Relaxed structures: GaAl4PAs4

Shear strain was applied to GaAl4PAs4 between [1-100] and [11-20]. The strain is the decrease of the right angle between them, in hundredths of a radian. Indices refer to the conventional cell of the ordered crystal (R3m). Only the atoms relaxed in the strained cells.

GaAl4PAs4 (R3m), +1.12% shear strain between [1-100] and [11-20], relaxed in r2SCAN (VASP):
10
Lattice="3.4389 -1.9726 0 -0.0223 -3.9838 0 -1.1389 1.9855 -16.2584" pbc="T T T"
As 1.14 -1.984 -15.462
Al 1.139 -1.989 -13.008
As 0 0.004 -12.177
Al 0 -0.004 -9.72
As 2.277 -3.967 -8.888
Al 2.277 -3.973 -6.43
P 1.139 -1.982 -5.693
Al 1.139 -1.988 -3.318
As 0 0.005 -2.493
Ga 0.001 -0.005 -0.039

GaAl4PAs4 (R3m), +1.12% shear strain between [1-100] and [11-20], relaxed in PBEsol (VASP):
10
Lattice="3.44 -1.9732 0 -0.0223 -3.9851 0 -1.1392 1.9861 -16.2611" pbc="T T T"
As 1.139 -1.982 -15.47
Al 1.139 -1.99 -13.013
As 0 0.004 -12.179
Al 0 -0.005 -9.721
As 2.279 -3.969 -8.885
Al 2.279 -3.976 -6.425
P 1.139 -1.983 -5.696
Al 1.139 -1.989 -3.321
As 0 0.005 -2.49
Ga 0 -0.003 -0.04

GaAl4PAs4 (R3m), +2.25% shear strain between [1-100] and [11-20], relaxed in r2SCAN (VASP):
10
Lattice="3.4277 -1.9531 0 -0.0448 -3.9838 0 -1.1276 1.979 -16.2584" pbc="T T T"
As 1.128 -1.972 -15.462
Al 1.128 -1.987 -13.008
As 0 0.008 -12.177
Al 0 -0.009 -9.72
As 2.255 -3.951 -8.888
Al 2.255 -3.964 -6.43
P 1.127 -1.973 -5.693
Al 1.128 -1.985 -3.318
As 0 0.009 -2.493
Ga 0.001 -0.007 -0.04

GaAl4PAs4 (R3m), +2.25% shear strain between [1-100] and [11-20], relaxed in PBEsol (VASP):
10
Lattice="3.4288 -1.9537 0 -0.0448 -3.9851 0 -1.128 1.9796 -16.2611" pbc="T T T"
As 1.128 -1.971 -15.47
Al 1.128 -1.988 -13.013
As 0 0.008 -12.179
Al 0 -0.01 -9.721
As 2.256 -3.953 -8.885
Al 2.256 -3.967 -6.425
P 1.128 -1.974 -5.696
Al 1.128 -1.986 -3.321
As 0 0.01 -2.49
Ga 0 -0.006 -0.04

GaAl4PAs4 (R3m), +3.38% shear strain between [1-100] and [11-20], relaxed in r2SCAN (VASP):
10
Lattice="3.4164 -1.9336 0 -0.0673 -3.9838 0 -1.1164 1.9725 -16.2584" pbc="T T T"
As 1.116 -1.961 -15.462
Al 1.117 -1.984 -13.008
As 0 0.011 -12.177
Al 0 -0.014 -9.72
As 2.232 -3.935 -8.888
Al 2.233 -3.955 -6.43
P 1.116 -1.964 -5.693
Al 1.117 -1.982 -3.318
As 0 0.014 -2.493
Ga 0.001 -0.01 -0.04

GaAl4PAs4 (R3m), +3.38% shear strain between [1-100] and [11-20], relaxed in PBEsol (VASP):
10
Lattice="3.4175 -1.9342 0 -0.0673 -3.9851 0 -1.1167 1.9731 -16.2611" pbc="T T T"
As 1.116 -1.962 -15.47
Al 1.117 -1.986 -13.013
As 0 0.012 -12.179
Al 0 -0.015 -9.721
As 2.233 -3.936 -8.885
Al 2.234 -3.957 -6.426
P 1.116 -1.963 -5.695
Al 1.117 -1.983 -3.321
As 0 0.015 -2.49
Ga 0 -0.011 -0.04
